Monoclinic RhLiZnGa from first principles

RhLiZnGa was built from RhZn2Ga (P21/m) by making a 1 + 1 superlattice of Zn and Li (010) planes (on the ordered crystal's own axes).

We optimised the atoms and lattice with plane-wave r2SCAN in VASP, keeping the symmetry. For comparison we relaxed it with the machine-learned potential PET-OMAD-S.

Computing times, on virtual CPUs of a shared Intel Xeon server
Method | k-points | One run
r2SCAN (VASP) | 9×8×8 | not given
r2SCAN (GPAW) | 9×8×8 | 5.2 min on 8 CPUs
OFR2 (VASP) | 9×8×8 | not given
PET-OMAD-S | n/a | under 1 s on 1 CPU
One run is the wall time to compute the 8-atom cell from scratch, at fixed geometry with those k-points, plus any analysis of its bands, orbitals and charges, which differs between methods.

The density of states is a broadened average over interpolated bands, and can be 20% or more from the value at the Fermi level itself.

data_RhLiZnGa
_symmetry_space_group_name_H-M 'Pm'
_symmetry_Int_Tables_number 6
_cell_length_a 4.937
_cell_length_b 4.201
_cell_length_c 5.32
_cell_angle_alpha 90
_cell_angle_beta 96.94
_cell_angle_gamma 90
loop_
_atom_site_label
_atom_site_fract_x
_atom_site_fract_y
_atom_site_fract_z
Li1 0.8628 0.5 0.3254
Zn1 0.1046 0 0.6542
Li2 0.3474 0.5 0.4802
Zn2 0.6105 0 0.5344
Ga1 0.3464 0.5 0.971
Ga2 0.6908 0 0.0397
Rh1 0.8399 0.5 0.8232
Rh2 0.1976 0 0.1717

Formation energy (eV/atom): r2SCAN gives −0.478, PET-OMAD-S gives −0.453
Volume per atom (Å³): r2SCAN gives 13.69, PET-OMAD-S gives 13.45
Bulk modulus (GPa): PET-OMAD-S gives 106
Density of states within 0.4 eV of E_F (states/eV per atom): r2SCAN gives 0.28

It has no band gap in r2SCAN.

At 0 K, PET-OMAD-S finds no imaginary vibration in a supercell of 64 atoms.